Relaxed structures: Ca2Pt3CuAl4

One point defect at a time was put into Ca2Pt3CuAl4: Ca vacancy; Pt vacancy (4-fold site); Ca-on-Pt antisite (4-fold site). The perfect cell has 30 atoms. Its lattice was held, and the atoms relaxed.

A neutral Ca vacancy in Ca2Pt3CuAl4 (P-4m2), 30-atom cell, relaxed in r2SCAN:
29
Lattice="4.2923 4.2923 0 -4.2923 8.5846 0 0 0 10.0659" pbc="T T T"
Pt 0.098 4.313 0.005
Pt 4.195 4.272 0.005
Cu -2.146 6.438 0.017
Pt 0 8.585 0.041
Al -2.053 4.193 1.183
Al -2.24 8.684 1.183
Al 2.146 4.292 1.397
Ca -0.03 6.463 2.439
Ca 0.03 10.706 2.439
Pt -2.107 8.54 3.655
Pt 2.107 8.629 3.655
Pt 2.146 4.292 3.808
Al -0.05 4.263 4.987
Al 2.181 6.492 4.98
Al -4.242 8.614 4.987
Al 0 8.585 5.046
Al -2.181 10.677 4.98
Al -2.146 6.438 5.052
Pt 0 2.146 6.367
Pt 0.018 6.428 6.358
Pt -0.018 10.741 6.358
Ca 2.146 4.292 7.549
Ca -2.143 4.291 7.649
Ca -2.149 8.586 7.649
Al -0.002 6.448 8.844
Al 0.002 10.721 8.844
Al 0 2.146 8.86
Cu 2.142 2.27 10.049
Cu 2.15 6.314 10.049

A neutral Ca vacancy in Ca2Pt3CuAl4 (P-4m2), 30-atom cell, relaxed in PBEsol (doubtful: it relaxed to a cell whose proportions differ from the given one's by over 8%):
29
Lattice="4.1538 4.1538 0 -4.1535 8.3073 0 0 0 10.5416" pbc="T T T"
Cu -2.077 6.231 0.043
Pt 0 8.307 0.057
Al -1.986 4.055 1.327
Al -2.167 8.406 1.327
Al 2.077 4.154 1.449
Ca -0.037 6.262 2.592
Ca 0.037 10.353 2.592
Pt -2.056 8.285 3.821
Pt 2.057 8.33 3.821
Pt 2.077 4.154 3.894
Al -0.018 4.141 5.237
Al 2.092 6.251 5.233
Al -4.135 8.32 5.237
Al -2.092 10.364 5.233
Al -2.077 6.231 5.279
Al 0 8.307 5.276
Pt 0 2.077 6.69
Pt 0.007 6.227 6.712
Pt -0.007 10.388 6.712
Ca 2.077 4.154 7.889
Ca -2.076 4.151 7.955
Ca -2.078 8.31 7.955
Al 0 2.077 9.191
Al -0.017 6.242 9.226
Al 0.017 10.373 9.226
Cu 2.069 2.156 10.509
Pt 0.07 4.154 10.534
Pt 4.084 4.154 10.534
Cu 2.084 6.151 10.509

A neutral Pt vacancy (4-fold site) in Ca2Pt3CuAl4 (P-4m2), 30-atom cell, relaxed in r2SCAN:
{"group": "C222", "cell": {"a": 6.07, "b": 18.211, "c": 10.066}, "sites": [["Al", "2c", 0, 0.5, 0.5], ["Al", "2d", 0, 0, 0.5], ["Al", "4h", 0, 0.1612, 0.5], ["Al", "4h", 0, 0.3402, 0.5], ["Al", "4k", 0.25, 0.25, 0.1327], ["Al", "8l", 0.2216, 0.0795, 0.901], ["Ca", "4k", 0.25, 0.25, 0.7509], ["Ca", "8l", 0.2369, 0.4168, 0.2401], ["Cu", "2b", 0, 0.5, 0], ["Cu", "4g", 0, 0.1768, 0], ["Pt", "4g", 0, 0.3322, 0], ["Pt", "4k", 0.25, 0.25, 0.3775], ["Pt", "8l", 0.2439, 0.0792, 0.6453]]}

A neutral Pt vacancy (4-fold site) in Ca2Pt3CuAl4 (P-4m2), 30-atom cell, relaxed in PBEsol (doubtful: it relaxed to a cell whose proportions differ from the given one's by over 8%):
{"group": "C222", "cell": {"a": 5.874, "b": 17.622, "c": 10.542}, "sites": [["Al", "2c", 0, 0.5, 0.5], ["Al", "2d", 0, 0, 0.5], ["Al", "4h", 0, 0.1634, 0.5], ["Al", "4h", 0, 0.3382, 0.5], ["Al", "4k", 0.25, 0.25, 0.1332], ["Al", "8l", 0.2099, 0.0772, 0.8984], ["Ca", "4k", 0.25, 0.25, 0.7515], ["Ca", "8l", 0.2296, 0.4161, 0.2427], ["Cu", "2b", 0, 0.5, 0], ["Cu", "4g", 0, 0.1793, 0], ["Pt", "4g", 0, 0.3359, 0], ["Pt", "4k", 0.25, 0.25, 0.3695], ["Pt", "8l", 0.2418, 0.08, 0.6462]]}

A neutral Ca-on-Pt antisite (4-fold site) in Ca2Pt3CuAl4 (P-4m2), 30-atom cell, relaxed in r2SCAN:
{"group": "C222", "cell": {"a": 6.07, "b": 18.211, "c": 10.066}, "sites": [["Al", "2c", 0, 0.5, 0.5], ["Al", "2d", 0, 0, 0.5], ["Al", "4h", 0, 0.1591, 0.5], ["Al", "4h", 0, 0.3421, 0.5], ["Al", "4k", 0.25, 0.25, 0.1477], ["Al", "8l", 0.2083, 0.4027, 0.8768], ["Ca", "2a", 0, 0, 0], ["Ca", "4k", 0.25, 0.25, 0.7348], ["Ca", "8l", 0.2471, 0.0839, 0.252], ["Cu", "2b", 0, 0.5, 0], ["Cu", "4g", 0, 0.1684, 0], ["Pt", "4g", 0, 0.3145, 0], ["Pt", "4k", 0.25, 0.25, 0.3888], ["Pt", "8l", 0.2489, 0.0791, 0.6397]]}

A neutral Ca-on-Pt antisite (4-fold site) in Ca2Pt3CuAl4 (P-4m2), 30-atom cell, relaxed in PBEsol (doubtful: it relaxed to a cell whose proportions differ from the given one's by over 8%):
{"group": "C222", "cell": {"a": 5.874, "b": 17.622, "c": 10.542}, "sites": [["Al", "2c", 0, 0.5, 0.5], ["Al", "2d", 0, 0, 0.5], ["Al", "4h", 0, 0.1688, 0.5], ["Al", "4h", 0, 0.3323, 0.5], ["Al", "4k", 0.25, 0.25, 0.1283], ["Al", "8l", 0.212, 0.4087, 0.8574], ["Ca", "2a", 0, 0, 0], ["Ca", "4k", 0.25, 0.25, 0.7476], ["Ca", "8l", 0.2391, 0.0852, 0.2601], ["Cu", "2b", 0, 0.5, 0], ["Cu", "4g", 0, 0.1666, 0], ["Pt", "4g", 0, 0.3305, 0], ["Pt", "4k", 0.25, 0.25, 0.3641], ["Pt", "8l", 0.2494, 0.4155, 0.6302]]}
